Crystal record: TiRhCoTl (I-4m2)

TiRhCoTl was derived from TiRhCoIn (F-43m) by replacing In by Tl.

Method
The geometry is from PBEsol (our DFT code, 420 eV cutoff) under symmetry constraints. Single-point runs followed with the hybrid HSE06 (our DFT code) and r2SCAN (VASP). Values from the machine-learned potential PET-OMat-S follow a separate relaxation.

Computing times, on virtual CPUs of a shared AMD EPYC server
Method | k-points | One run
PBEsol (our DFT code) | 8×8×6 | 92 s on 1 CPU
r2SCAN (VASP) | 8×8×6 | not given
OFR2 (VASP) | 8×8×6 | not given
HSE06 (our DFT code) | 7×7×5 | 96 s on 8 CPUs
HISS (our DFT code) | 7×7×5 | 3.2 min on 8 CPUs
PET-OMat-S | n/a | under 1 s on 1 CPU
PBEsol+DMFT (w2dynamics) | 16×16×16 | not given
One run is the wall time to compute the 8-atom cell from scratch, at fixed geometry with those k-points, plus any analysis of its bands, orbitals and charges, which differs between methods. DMFT's k-points and times are for primitive cells, which can have fewer atoms, and one run covers its bands and all the iterations of its loop.

To within 0.02 Å, the relaxed crystal has the higher symmetry F-43m. In a test of crystals so near a higher symmetry, about one in twenty had stopped over 1 meV per atom short of its minimum. HSE06 tends to make a metal's bands too wide and its moments too large, so a GGA is often nearer to measurement. The density of states is a broadened average over interpolated bands, and can be 20% or more from the value at the Fermi level itself. Bulk TiRhCoTl was computed with one antiparallel order, which can lower its symmetry. At its relaxed geometry under PBEsol, the parallel order ends about 30 meV per magnetic atom higher, and no other order was tried.

Structure
The crystal is tetragonal, I-4m2 (No. 119), with a = 4.390 Å, c = 6.195 Å. Its sites are Ti 2a (0, 0, 0); Co 2c (0, 1/2, 1/4); Rh 2d (1/2, 0, 1/4); Tl 2b (0, 0, 1/2).

Stability
At 0 K, PET-OMat-S finds no imaginary vibration in a supercell of 64 atoms.

Properties
Property | Method and value
Formation energy (eV/atom) | PBEsol gives −0.194, PET-OMat-S gives −0.146
Volume per atom (Å³) | PBEsol gives 14.92, PET-OMat-S gives 15.59
Bulk modulus (GPa) | PET-OMat-S gives 152
Density of states within 0.4 eV of E_F (states/eV per atom) | PBEsol gives 0.65, HSE06 gives 0.29, r2SCAN gives 0.37

It has no band gap in PBEsol, and the states at the Fermi level are mainly Co d, Ti d and Rh d. It has none in HSE06 or HISS either. Dynamical mean-field theory (PBEsol+DMFT in w2dynamics; U = 7.3 eV and J = 0.88 eV on Co d; U = 4.5 eV and J = 0.67 eV on Rh d; U = 3.7 eV and J = 0.57 eV on Ti d) describes the paramagnet at 600 K. Such results depend on U and J. The paramagnet is a metal whose quasiparticles are damped, so its mass enhancement is rough. It has a mass enhancement of 2.0 and unscreened d moments of up to 0.7 μB.